Relaxed structures: Sn2Si3C5

In Sn2Si3C5, every Sn atom was replaced by Ge or Pb. Each began in the structure of Sn2Si3C5, and the atoms and the lattice relaxed within its symmetry.

Ge2Si3C5 (Cm), relaxed in PBE (VASP):
{"group": "Cm", "cell": {"a": 10.478, "b": 3.161, "c": 7.742, "beta": 119.54}, "sites": [["C", "2a", 0.1099, 0.5, 0.4124], ["C", "2a", 0.1973, 0, 0.7993], ["C", "2a", 0.3006, 0.5, 0.1902], ["C", "2a", 0.4009, 0, 0.6087], ["C", "2a", 0.4915, 0.5, 0.9894], ["Ge", "2a", 0.0983, 0.5, 0.1476], ["Ge", "2a", 0.4023, 0, 0.3515], ["Si", "2a", 0.2036, 0, 0.5567], ["Si", "2a", 0.2965, 0.5, 0.944], ["Si", "2a", 0.4993, 0.5, 0.7503]]}

Pb2Si3C5 (Cm), held on the lattice of Sn2Si3C5, relaxed in PBE (VASP):
{"group": "Cm", "cell": {"a": 10.872, "b": 3.282, "c": 8.097, "beta": 119.21}, "sites": [["C", "2a", 0.138, 0.5, 0.4475], ["C", "2a", 0.1894, 0, 0.7953], ["C", "2a", 0.301, 0.5, 0.1614], ["C", "2a", 0.4053, 0, 0.6333], ["C", "2a", 0.4673, 0.5, 0.957], ["Pb", "2a", 0.0924, 0.5, 0.1434], ["Pb", "2a", 0.4079, 0, 0.3592], ["Si", "2a", 0.2143, 0, 0.5758], ["Si", "2a", 0.2863, 0.5, 0.9262], ["Si", "2a", 0.498, 0.5, 0.751]]}
